Relaxed structures: MnFe2Ni9

Biaxial strain was applied to MnFe2Ni9 in the (001) plane. Positive strain is tensile. The atoms and the rest of the lattice relaxed, so that the only stress is the imposed one.

MnFe2Ni9 (Cmmm), -0.5% biaxial strain in the (001) plane, spin-polarized, relaxed in PBEsol (VASP):
{"group": "Cmmm", "cell": {"a": 4.92, "b": 14.759, "c": 3.517}, "sites": [["Fe", "4i", 0, 0.166, 0], ["Mn", "2b", 0, 0.5, 0], ["Ni", "2a", 0, 0, 0], ["Ni", "4f", 0.25, 0.25, 0.5], ["Ni", "4i", 0, 0.3318, 0], ["Ni", "8q", 0.2478, 0.0844, 0.5]]}

MnFe2Ni9 (Cmmm), -1% biaxial strain in the (001) plane, spin-polarized, relaxed in PBEsol (VASP):
{"group": "Cmmm", "cell": {"a": 4.895, "b": 14.684, "c": 3.536}, "sites": [["Fe", "4i", 0, 0.166, 0], ["Mn", "2b", 0, 0.5, 0], ["Ni", "2a", 0, 0, 0], ["Ni", "4f", 0.25, 0.25, 0.5], ["Ni", "4i", 0, 0.3318, 0], ["Ni", "8q", 0.2479, 0.0843, 0.5]]}

MnFe2Ni9 (Cmmm), -1.5% biaxial strain in the (001) plane, spin-polarized, relaxed in PBEsol (VASP):
{"group": "Cmmm", "cell": {"a": 4.87, "b": 14.61, "c": 3.556}, "sites": [["Fe", "4i", 0, 0.166, 0], ["Mn", "2b", 0, 0.5, 0], ["Ni", "2a", 0, 0, 0], ["Ni", "4f", 0.25, 0.25, 0.5], ["Ni", "4i", 0, 0.3318, 0], ["Ni", "8q", 0.2481, 0.0843, 0.5]]}

MnFe2Ni9 (Cmmm), -1.5% biaxial strain in the (001) plane, other dimensions held, spin-polarized, relaxed in PBEsol (VASP):
{"group": "Cmmm", "cell": {"a": 4.87, "b": 14.61, "c": 3.497}, "sites": [["Fe", "4i", 0, 0.1661, 0], ["Mn", "2b", 0, 0.5, 0], ["Ni", "2a", 0, 0, 0], ["Ni", "4f", 0.25, 0.25, 0.5], ["Ni", "4i", 0, 0.3319, 0], ["Ni", "8q", 0.248, 0.0843, 0.5]]}
